Relaxed structures from a DFT study of Si on B's site in BAs (F-43m)

They can include metastable forms and reference structures, such as a clean host or a free molecule. Learned potentials proposed many of the starting structures, and made any amorphous part.

A periodic cell (As27B26Si, charge +1), relaxed in r2SCAN:
54
Lattice="-7.1767 0 7.1767 0 7.1767 7.1767 -7.1767 7.1767 0" pbc="T T T"
B -2.414 2.418 0.018
B -4.761 4.761 0.017
B -2.413 0.013 2.418
B -4.784 2.393 2.399
B -0.013 2.414 2.418
B -7.164 4.764 2.418
B -2.392 4.787 2.4
B -4.763 7.166 2.419
As -3.588 3.589 3.586
As -5.98 5.981 3.592
As -8.373 8.374 3.593
B -4.759 0.006 4.764
B -7.169 2.418 4.765
B -2.394 2.396 4.789
B -9.565 4.789 4.791
B -4.781 4.784 4.789
B -0.005 4.76 4.764
B -7.176 7.177 4.789
B -2.416 7.173 4.763
B -4.788 9.566 4.791
As -5.98 3.594 5.98
As -8.37 5.984 5.98
As -3.59 5.982 5.98
As -10.761 8.373 5.98
As -5.982 8.371 5.981
As -8.372 10.762 5.98
B -4.761 2.417 7.174
B -7.176 4.788 7.179
B -2.415 4.761 7.176
B -9.567 7.178 7.18
B -4.785 7.177 7.18
B -7.176 9.568 7.18
As -8.371 3.596 8.371
As -10.76 5.983 8.37
As -5.981 5.982 8.369
As -8.371 8.373 8.368
As -3.593 8.372 8.371
As -10.765 10.765 8.367
As -5.981 10.76 8.371
As -13.063 8.47 8.47
As -8.464 13.064 8.468
B -4.786 4.789 9.568
B -7.176 7.178 9.568
B -9.565 9.567 9.568
As -8.369 5.985 10.76
As -10.766 8.373 10.76
As -5.982 8.371 10.76
As -13.158 10.764 10.76
As -8.37 10.767 10.762
As -10.762 13.161 10.762
As -8.479 8.483 13.053
As -13.049 13.05 13.053
As -10.764 10.765 13.155
Si -7.176 7.178 14.338

A periodic cell (As64B63Si, charge +1), relaxed in r2SCAN:
128
Lattice="-9.5689 0 9.5689 0 9.5689 9.5689 -9.5689 9.5689 0" pbc="T T T"
B -2.427 2.427 0.011
B -4.784 4.785 0.006
B -7.141 7.141 0.009
B -2.429 0.012 2.43
B -4.788 2.397 2.396
B -0.011 2.427 2.427
B -7.175 4.782 2.395
B -2.396 4.79 2.396
B -9.56 7.141 2.427
B -4.782 7.176 2.395
B -7.145 9.562 2.424
As -3.589 3.59 3.589
As -5.98 5.981 3.588
As -8.373 8.373 3.598
As -10.766 10.766 3.602
B -4.784 0.007 4.784
B -7.174 2.396 4.782
B -2.395 2.397 4.789
B -9.564 4.786 4.784
B -4.784 4.787 4.785
B -0.006 4.785 4.784
B -11.961 7.178 4.791
B -7.174 7.176 4.787
B -2.394 7.176 4.783
B -9.569 9.569 4.791
B -4.785 9.565 4.784
B -7.178 11.96 4.79
As -5.979 3.59 5.98
As -8.373 5.984 5.982
As -3.588 5.981 5.981
As -10.765 8.373 5.984
As -5.982 8.373 5.983
As -13.155 10.766 5.984
As -8.373 10.764 5.984
As -10.764 13.156 5.984
B -7.139 0.01 7.139
B -9.559 2.427 7.142
B -0.008 7.141 7.141
B -2.424 9.561 7.145
B -4.781 2.397 7.174
B -11.96 4.789 7.178
B -7.173 4.789 7.174
B -2.395 4.782 7.175
B -14.347 7.177 7.177
B -9.568 7.179 7.178
B -4.787 7.176 7.175
B -11.96 9.57 7.178
B -7.178 9.569 7.178
B -9.569 11.96 7.179
B -4.788 11.96 7.178
B -7.176 14.348 7.177
As -8.373 3.602 8.372
As -10.765 5.984 8.373
As -5.982 5.984 8.373
As -13.154 8.372 8.373
As -8.373 8.374 8.373
As -3.598 8.374 8.374
As -15.537 10.765 8.372
As -10.764 10.764 8.373
As -5.983 10.765 8.373
As -13.154 13.156 8.373
As -8.372 13.154 8.373
As -10.765 15.539 8.373
B -7.142 2.427 9.558
B -9.569 4.791 9.569
B -4.784 4.785 9.564
B -2.427 7.141 9.56
B -11.96 7.178 9.57
B -7.178 7.179 9.568
B -14.347 9.569 9.569
B -9.569 9.569 9.569
B -4.791 9.57 9.57
B -11.96 11.96 9.569
B -7.178 11.96 9.57
B -9.568 14.347 9.569
Si -9.568 19.133 9.57
As -10.766 3.602 10.766
As -13.156 5.984 10.765
As -8.373 5.984 10.764
As -15.54 8.373 10.765
As -10.765 8.373 10.764
As -5.984 8.373 10.765
As -13.154 10.764 10.764
As -8.373 10.765 10.764
As -3.601 10.766 10.766
As -15.532 13.174 10.767
As -10.765 13.153 10.765
As -5.983 13.156 10.765
As -13.175 15.532 10.77
As -8.372 15.539 10.765
As -17.83 10.883 10.877
As -10.885 17.825 10.885
B -7.178 4.79 11.96
B -9.57 7.179 11.96
B -4.791 7.178 11.961
B -11.96 9.569 11.96
B -7.178 9.57 11.96
B -14.348 11.961 11.96
B -9.568 11.96 11.96
B -11.961 14.347 11.961
As -10.765 5.984 13.156
As -13.155 8.373 13.155
As -8.372 8.372 13.154
As -15.534 10.768 13.172
As -10.764 10.764 13.154
As -5.983 10.766 13.155
As -17.939 13.174 13.174
As -13.157 13.155 13.158
As -8.373 13.155 13.155
As -15.549 15.548 13.157
As -10.77 15.532 13.175
As -13.175 17.938 13.175
B -7.176 7.177 14.347
B -9.568 9.569 14.347
B -11.96 11.96 14.35
B -14.354 14.352 14.353
As -10.764 8.373 15.54
As -13.173 10.766 15.533
As -8.372 10.765 15.537
As -15.549 13.155 15.549
As -10.766 13.175 15.532
As -17.937 15.531 15.531
As -13.157 15.547 15.549
As -15.53 17.938 15.53
As -10.877 10.881 17.831
As -17.822 17.825 17.822
As -13.174 13.174 17.94
As -15.531 15.531 17.937

A periodic cell (As27B26Si, charge +1), relaxed in HSE06:
54
Lattice="-7.1767 0 7.1767 0 7.1767 7.1767 -7.1767 7.1767 0" pbc="T T T"
B -2.418 2.421 0.02
B -4.757 4.758 0.02
B -2.413 0.017 2.42
B -4.782 2.394 2.403
B -0.017 2.417 2.42
B -7.159 4.763 2.42
B -2.393 4.785 2.403
B -4.762 7.162 2.42
As -3.588 3.59 3.591
As -5.98 5.982 3.597
As -8.372 8.374 3.597
B -4.758 0.008 4.762
B -7.168 2.421 4.763
B -9.565 4.79 4.788
B -4.781 4.784 4.793
B -0.008 4.758 4.763
B -7.176 7.178 4.793
B -2.418 7.171 4.762
B -9.571 9.571 4.793
B -4.787 9.566 4.788
As -5.983 3.597 5.982
As -8.372 5.983 5.978
As -3.593 5.985 5.982
As -10.76 8.371 5.982
As -5.98 8.373 5.978
As -8.369 10.759 5.982
B -4.763 2.417 7.173
B -7.177 4.79 7.181
B -2.413 4.762 7.173
B -9.565 7.177 7.181
B -4.787 7.179 7.181
B -7.175 9.565 7.181
As -8.372 3.6 8.371
As -10.756 5.982 8.371
As -5.981 5.984 8.368
As -8.371 8.372 8.368
As -3.596 8.374 8.371
As -10.764 10.766 8.362
As -5.98 10.756 8.371
As -13.057 8.476 8.48
As -8.472 13.056 8.48
B -4.785 4.788 9.566
B -7.176 7.178 9.568
B -9.567 9.568 9.566
As -8.369 5.985 10.757
As -10.766 8.372 10.757
As -5.983 8.371 10.757
As -13.157 10.765 10.758
As -8.372 10.768 10.757
As -10.763 13.16 10.757
As -8.492 8.496 13.041
As -13.037 13.036 13.041
As -10.764 10.766 13.15
Si -7.176 7.178 14.334

A periodic cell (As27B26Si, net moment 1 μB), relaxed in HSE06:
54
Lattice="-7.1767 0 7.1767 0 7.1767 7.1767 -7.1767 7.1767 0" pbc="T T T"
B -2.407 2.422 0.018
B -4.759 4.77 0.018
Si -7.172 7.184 0.016
B -2.405 0.015 2.419
B -4.78 2.397 2.397
B -0.003 2.421 2.417
B -7.163 4.771 2.418
B -4.76 7.176 2.419
As -3.583 3.596 3.586
As -5.976 5.991 3.579
As -8.366 8.378 3.579
B -4.757 0.013 4.768
B -7.165 2.424 4.768
B -9.559 4.797 4.79
B -4.782 4.793 4.788
B -0.001 4.767 4.768
B -7.171 7.184 4.784
B -2.41 7.179 4.768
B -9.561 9.575 4.787
B -4.783 9.572 4.791
As -5.972 3.602 5.975
As -8.367 5.99 5.973
As -3.587 5.984 5.975
As -10.756 8.384 5.975
As -5.976 8.378 5.972
As -8.371 10.767 5.975
B -4.755 2.427 7.177
B -7.17 4.795 7.177
B -9.561 7.187 7.178
B -4.782 7.181 7.178
B -7.173 9.573 7.178
B -9.588 11.941 7.178
As -8.365 3.601 8.367
As -10.757 5.992 8.367
As -5.973 5.986 8.364
As -8.37 8.381 8.364
As -3.586 8.376 8.367
As -10.76 10.772 8.361
As -5.978 10.768 8.367
As -13.034 8.499 8.469
As -8.483 13.048 8.467
B -9.563 4.794 9.575
B -4.78 4.793 9.572
B -7.171 7.184 9.567
B -9.561 9.576 9.572
As -8.367 5.989 10.756
As -10.759 8.379 10.757
As -5.976 8.379 10.756
As -13.15 10.773 10.757
As -8.368 10.772 10.757
As -10.76 13.167 10.758
As -8.475 8.488 13.048
As -13.044 13.056 13.048
As -10.759 10.773 13.15

A periodic cell (As27B26Si, charge +1), relaxed in DD-RSH-CAM:
54
Lattice="-7.1767 0 7.1767 0 7.1767 7.1767 -7.1767 7.1767 0" pbc="T T T"
B -2.418 2.421 0.021
B -4.758 4.758 0.02
B -2.413 0.017 2.42
B -4.782 2.394 2.403
B -0.017 2.416 2.42
B -7.159 4.763 2.42
B -2.393 4.785 2.403
B -4.762 7.162 2.42
As -3.588 3.59 3.591
As -5.98 5.982 3.597
As -8.372 8.374 3.597
B -4.758 0.008 4.762
B -7.168 2.421 4.763
B -9.565 4.79 4.788
B -4.781 4.784 4.793
B -0.008 4.758 4.763
B -7.176 7.178 4.793
B -2.418 7.171 4.762
B -9.571 9.572 4.793
B -4.787 9.566 4.788
As -5.983 3.596 5.981
As -8.372 5.983 5.979
As -3.592 5.985 5.982
As -10.76 8.371 5.981
As -5.98 8.373 5.979
As -8.369 10.759 5.981
B -4.763 2.416 7.174
B -7.177 4.79 7.181
B -2.413 4.762 7.174
B -9.565 7.177 7.181
B -4.787 7.179 7.181
B -7.175 9.565 7.181
As -8.372 3.6 8.371
As -10.756 5.982 8.371
As -5.981 5.983 8.368
As -8.371 8.372 8.368
As -3.596 8.374 8.371
As -10.764 10.766 8.362
As -5.98 10.756 8.371
As -13.058 8.475 8.479
As -8.47 13.057 8.478
B -4.785 4.788 9.566
B -7.176 7.178 9.568
B -9.567 9.568 9.566
As -8.369 5.985 10.757
As -10.766 8.372 10.758
As -5.983 8.371 10.757
As -13.157 10.765 10.758
As -8.371 10.768 10.758
As -10.763 13.16 10.758
As -8.491 8.495 13.042
As -13.038 13.037 13.042
As -10.764 10.766 13.15
Si -7.176 7.178 14.334

A periodic cell (As27B26Si, net moment 1 μB), relaxed in DD-RSH-CAM:
54
Lattice="-7.1767 0 7.1767 0 7.1767 7.1767 -7.1767 7.1767 0" pbc="T T T"
B -2.41 2.425 0.022
B -4.756 4.767 0.021
B -2.408 0.019 2.421
B -4.78 2.398 2.401
B -0.008 2.422 2.42
B -7.157 4.769 2.418
B -4.759 7.172 2.42
As -3.582 3.596 3.586
As -5.977 5.991 3.582
As -8.367 8.377 3.583
B -4.755 0.015 4.766
B -7.162 2.426 4.766
B -9.559 4.797 4.791
B -4.78 4.793 4.79
B -0.004 4.765 4.766
B -7.171 7.184 4.787
B -2.41 7.177 4.766
B -9.562 9.575 4.79
B -4.784 9.571 4.791
As -5.973 3.603 5.975
As -8.367 5.989 5.973
As -3.587 5.988 5.976
As -10.755 8.381 5.976
As -5.975 8.379 5.973
As -8.369 10.765 5.976
Si -7.171 0.009 7.18
B -4.754 2.428 7.174
B -7.169 4.797 7.179
B -2.411 4.765 7.174
B -9.559 7.186 7.179
B -4.783 7.182 7.179
B -7.173 9.572 7.178
As -8.366 3.603 8.366
As -10.754 5.992 8.366
As -5.973 5.988 8.365
As -8.369 8.381 8.365
As -3.588 8.377 8.367
As -10.759 10.773 8.362
As -5.976 10.765 8.366
As -13.035 8.5 8.474
As -8.486 13.044 8.476
B -9.562 4.795 9.576
B -4.782 4.792 9.572
B -7.172 7.184 9.568
B -9.562 9.575 9.572
As -8.366 5.99 10.755
As -10.759 8.38 10.757
As -5.976 8.378 10.755
As -13.15 10.772 10.757
As -8.37 10.773 10.756
As -10.76 13.164 10.757
As -8.487 8.502 13.037
As -13.032 13.044 13.037
As -10.76 10.772 13.147
